Relaxed structures: TaMo2C

The outermost plane of Mo on both faces of a (11-20) film of TaMo2C was replaced by V, Cr or W. The film has 40 atoms in its cell. They relaxed, at the in-plane lattice that an earlier step gave it.

A (11-20) film of TaMo2C, about 8 Å thick (on the ordered crystal's own axes), relaxed in PBEsol:
40
Lattice="14.1953 0 0 0 5.1901 0 0 0 18.9931" pbc="T T F"
C 0 2.595 6.365
C 7.098 2.595 6.365
Mo 8.31 1.023 6.643
Mo 12.983 1.023 6.643
Mo 1.212 4.167 6.643
Mo 5.885 4.167 6.643
Ta 3.549 0.993 6.82
Ta 10.647 4.197 6.82
C 0 0 7.934
C 7.098 0 7.934
Ta 10.647 1.58 7.92
Ta 3.549 3.61 7.92
Mo 1.187 1.749 7.988
Mo 5.91 1.749 7.988
Mo 8.285 3.441 7.988
Mo 13.008 3.441 7.988
Ta 3.549 0.823 9.497
Mo 8.282 0.84 9.497
Mo 13.011 0.84 9.497
C 0 2.595 9.497
C 7.098 2.595 9.497
Mo 1.185 4.35 9.497
Mo 5.913 4.35 9.497
Ta 10.647 4.367 9.497
Mo 1.187 1.749 11.005
Mo 5.91 1.749 11.005
Mo 8.285 3.441 11.005
Mo 13.008 3.441 11.005
C 0 0 11.059
C 7.098 0 11.059
Ta 10.647 1.58 11.074
Ta 3.549 3.61 11.074
Ta 3.549 0.993 12.173
Ta 10.647 4.197 12.173
Mo 8.31 1.023 12.35
Mo 12.983 1.023 12.35
Mo 1.212 4.167 12.35
Mo 5.885 4.167 12.35
C 0 2.595 12.629
C 7.098 2.595 12.629

A (11-20) film of TaMo2C, about 8 Å thick (on the ordered crystal's own axes), relaxed in r2SCAN:
40
Lattice="14.1953 0 0 0 5.1901 0 0 0 18.9931" pbc="T T F"
C 0 2.595 6.315
C 7.098 2.595 6.315
Mo 8.305 1.026 6.609
Mo 12.988 1.026 6.609
Mo 1.207 4.164 6.609
Mo 5.891 4.164 6.609
Ta 3.549 1.059 6.777
Ta 10.647 4.131 6.777
C 0 0 7.914
C 7.098 0 7.914
Ta 10.647 1.516 7.894
Ta 3.549 3.675 7.894
Mo 1.2 1.756 7.971
Mo 5.898 1.756 7.971
Mo 8.297 3.435 7.971
Mo 12.996 3.435 7.971
Mo 8.286 0.841 9.497
Mo 13.007 0.841 9.497
Ta 3.549 0.869 9.497
C 0 2.595 9.497
C 7.098 2.595 9.497
Mo 1.189 4.35 9.497
Mo 5.909 4.35 9.497
Ta 10.647 4.321 9.497
Mo 1.2 1.756 11.022
Mo 5.898 1.756 11.022
Mo 8.297 3.435 11.022
Mo 12.996 3.435 11.022
C 0 0 11.079
C 7.098 0 11.079
Ta 10.647 1.516 11.1
Ta 3.549 3.675 11.1
Ta 3.549 1.059 12.216
Ta 10.647 4.131 12.216
Mo 8.305 1.026 12.384
Mo 12.988 1.026 12.384
Mo 1.207 4.164 12.384
Mo 5.891 4.164 12.384
C 0 2.595 12.678
C 7.098 2.595 12.678

A (11-20) film of TaMo2C, about 8 Å thick (on the ordered crystal's own axes), with V for the outermost Mo, spin-polarized, relaxed in PBEsol:
40
Lattice="14.1953 0 0 0 5.1901 0 0 0 19.2641" pbc="T T F"
C 0 2.595 6.633
C 7.098 2.595 6.633
V 8.302 1.042 6.839
V 12.991 1.042 6.839
V 1.204 4.148 6.839
V 5.893 4.148 6.839
Ta 3.549 0.917 6.965
Ta 10.647 4.273 6.965
C 0 0 8.034
C 7.098 0 8.034
Ta 10.647 1.591 8.095
Mo 1.183 1.719 8.115
Mo 5.915 1.719 8.115
Mo 8.28 3.471 8.115
Mo 13.013 3.471 8.115
Ta 3.549 3.599 8.095
Ta 3.549 0.832 9.632
Mo 8.251 0.85 9.632
Mo 13.042 0.85 9.632
C 0 2.595 9.632
C 7.098 2.595 9.632
Mo 1.153 4.34 9.632
Mo 5.944 4.34 9.632
Ta 10.647 4.358 9.632
Mo 1.183 1.719 11.149
Mo 5.915 1.719 11.149
Mo 8.28 3.471 11.149
Mo 13.013 3.471 11.149
C 0 0 11.23
C 7.098 0 11.23
Ta 10.647 1.591 11.169
Ta 3.549 3.599 11.169
Ta 3.549 0.917 12.299
Ta 10.647 4.273 12.299
V 8.302 1.042 12.425
V 12.991 1.042 12.425
V 1.204 4.148 12.425
V 5.893 4.148 12.425
C 0 2.595 12.631
C 7.098 2.595 12.631

A (11-20) film of TaMo2C, about 8 Å thick (on the ordered crystal's own axes), with V for the outermost Mo, spin-polarized, relaxed in r2SCAN (doubtful):
40
Lattice="14.1953 0 0 0 5.1901 0 0 0 19.2641" pbc="T T F"
C 0 2.595 6.618
C 7.098 2.595 6.618
V 8.345 1.028 6.798
V 12.948 1.028 6.798
V 1.247 4.162 6.798
V 5.851 4.162 6.798
Ta 3.549 0.95 6.888
Ta 10.647 4.241 6.888
C 0 0 7.994
C 7.098 0 7.994
Ta 10.647 1.532 8.099
Mo 1.183 1.709 8.083
Mo 5.914 1.709 8.083
Mo 8.281 3.481 8.083
Mo 13.012 3.481 8.083
Ta 3.549 3.659 8.099
Ta 3.549 0.909 9.632
Mo 8.245 0.864 9.632
Mo 13.048 0.864 9.632
C 0 2.595 9.632
C 7.098 2.595 9.632
Mo 1.148 4.326 9.632
Mo 5.95 4.326 9.632
Ta 10.647 4.281 9.632
Ta 10.647 1.532 11.165
Mo 1.183 1.709 11.181
Mo 5.914 1.709 11.181
Mo 8.281 3.481 11.181
Mo 13.012 3.481 11.181
Ta 3.549 3.659 11.165
C 0 0 11.27
C 7.098 0 11.27
Ta 3.549 0.95 12.376
Ta 10.647 4.241 12.376
V 8.345 1.028 12.466
V 12.948 1.028 12.466
V 1.247 4.162 12.466
V 5.851 4.162 12.466
C 0 2.595 12.646
C 7.098 2.595 12.646

A (11-20) film of TaMo2C, about 8 Å thick (on the ordered crystal's own axes), with Cr for the outermost Mo, spin-polarized, relaxed in PBEsol:
40
Lattice="14.1953 0 0 0 5.1901 0 0 0 19.2641" pbc="T T F"
C 0 2.595 6.694
C 7.098 2.595 6.694
Ta 3.549 0.853 6.944
Cr 8.323 1.057 6.908
Cr 12.97 1.057 6.908
Cr 1.225 4.133 6.908
Cr 5.872 4.133 6.908
Ta 10.647 4.337 6.944
C 0 0 8.014
C 7.098 0 8.014
Ta 10.647 1.638 8.087
Mo 1.185 1.693 8.116
Mo 5.913 1.693 8.116
Mo 8.283 3.497 8.116
Mo 13.01 3.497 8.116
Ta 3.549 3.553 8.087
Ta 3.549 0.791 9.632
Mo 8.26 0.871 9.632
Mo 13.033 0.871 9.632
C 0 2.595 9.632
C 7.098 2.595 9.632
Mo 1.162 4.319 9.632
Mo 5.936 4.319 9.632
Ta 10.647 4.399 9.632
Mo 1.185 1.693 11.149
Mo 5.913 1.693 11.149
Mo 8.283 3.497 11.149
Mo 13.01 3.497 11.149
C 0 0 11.25
C 7.098 0 11.25
Ta 10.647 1.638 11.177
Ta 3.549 3.553 11.177
Ta 3.549 0.853 12.321
Ta 10.647 4.337 12.321
Cr 8.323 1.057 12.356
Cr 12.97 1.057 12.356
Cr 1.225 4.133 12.356
Cr 5.872 4.133 12.356
C 0 2.595 12.571
C 7.098 2.595 12.571

A (11-20) film of TaMo2C, about 8 Å thick (on the ordered crystal's own axes), with Cr for the outermost Mo, spin-polarized, relaxed in r2SCAN (doubtful):
40
Lattice="14.1953 0 0 0 5.1901 0 0 0 19.2641" pbc="T T F"
C 0 2.595 6.659
C 7.098 2.595 6.659
Cr 8.338 1.015 6.75
Cr 12.955 1.015 6.75
Ta 3.549 1.419 6.835
Ta 10.647 3.771 6.835
Cr 1.24 4.175 6.75
Cr 5.858 4.175 6.75
C 0 0 8.002
C 7.098 0 8.002
Ta 10.647 1.142 8.081
Mo 1.199 1.689 8.063
Mo 5.898 1.689 8.063
Mo 8.297 3.502 8.063
Mo 12.996 3.502 8.063
Ta 3.549 4.048 8.081
Mo 8.268 0.904 9.632
Mo 13.025 0.904 9.632
Ta 3.549 1.324 9.632
C 0 2.595 9.632
C 7.098 2.595 9.632
Ta 10.647 3.866 9.632
Mo 1.17 4.286 9.632
Mo 5.928 4.286 9.632
Ta 10.647 1.142 11.183
Mo 1.199 1.689 11.201
Mo 5.898 1.689 11.201
Mo 8.297 3.502 11.201
Mo 12.996 3.502 11.201
Ta 3.549 4.048 11.183
C 0 0 11.262
C 7.098 0 11.262
Ta 3.549 1.419 12.429
Ta 10.647 3.771 12.429
Cr 8.338 1.015 12.514
Cr 12.955 1.015 12.514
Cr 1.24 4.175 12.514
Cr 5.858 4.175 12.514
C 0 2.595 12.605
C 7.098 2.595 12.605

A (11-20) film of TaMo2C, about 8 Å thick (on the ordered crystal's own axes), with W for the outermost Mo, relaxed in PBEsol:
40
Lattice="14.1953 0 0 0 5.1901 0 0 0 19.2641" pbc="T T F"
C 0 2.595 6.449
C 7.098 2.595 6.449
W 8.303 1.016 6.787
W 12.99 1.016 6.787
W 1.205 4.174 6.787
W 5.893 4.174 6.787
Ta 3.549 0.919 6.924
Ta 10.647 4.271 6.924
C 0 0 8.083
C 7.098 0 8.083
Ta 10.647 1.599 8.054
Mo 1.192 1.756 8.114
Mo 5.906 1.756 8.114
Mo 8.29 3.434 8.114
Mo 13.003 3.434 8.114
Ta 3.549 3.591 8.054
Ta 3.549 0.805 9.632
Mo 8.273 0.84 9.632
Mo 13.02 0.84 9.632
C 0 2.595 9.632
C 7.098 2.595 9.632
Mo 1.176 4.35 9.632
Mo 5.922 4.35 9.632
Ta 10.647 4.385 9.632
C 0 0 11.181
C 7.098 0 11.181
Ta 10.647 1.599 11.21
Mo 1.192 1.756 11.15
Mo 5.906 1.756 11.15
Mo 8.29 3.434 11.15
Mo 13.003 3.434 11.15
Ta 3.549 3.591 11.21
Ta 3.549 0.919 12.34
Ta 10.647 4.271 12.34
W 8.303 1.016 12.477
W 12.99 1.016 12.477
W 1.205 4.174 12.477
W 5.893 4.174 12.477
C 0 2.595 12.815
C 7.098 2.595 12.815

A (11-20) film of TaMo2C, about 8 Å thick (on the ordered crystal's own axes), with W for the outermost Mo, relaxed in r2SCAN:
40
Lattice="14.1953 0 0 0 5.1901 0 0 0 19.2641" pbc="T T F"
C 0 2.595 6.399
C 7.098 2.595 6.399
W 8.296 1.019 6.759
W 12.997 1.019 6.759
W 1.199 4.171 6.759
W 5.899 4.171 6.759
Ta 3.549 0.971 6.881
Ta 10.647 4.219 6.881
Ta 10.647 1.545 8.031
Ta 3.549 3.645 8.031
C 0 0 8.065
C 7.098 0 8.065
Mo 1.201 1.762 8.096
Mo 5.897 1.762 8.096
Mo 8.298 3.428 8.096
Mo 12.995 3.428 8.096
Ta 3.549 0.849 9.632
Mo 8.278 0.84 9.632
Mo 13.015 0.84 9.632
C 0 2.595 9.632
C 7.098 2.595 9.632
Mo 1.18 4.35 9.632
Mo 5.917 4.35 9.632
Ta 10.647 4.341 9.632
C 0 0 11.199
C 7.098 0 11.199
Ta 10.647 1.545 11.233
Mo 1.201 1.762 11.168
Mo 5.897 1.762 11.168
Mo 8.298 3.428 11.168
Mo 12.995 3.428 11.168
Ta 3.549 3.645 11.233
Ta 3.549 0.971 12.383
Ta 10.647 4.219 12.383
W 8.296 1.019 12.505
W 12.997 1.019 12.505
W 1.199 4.171 12.505
W 5.899 4.171 12.505
C 0 2.595 12.865
C 7.098 2.595 12.865
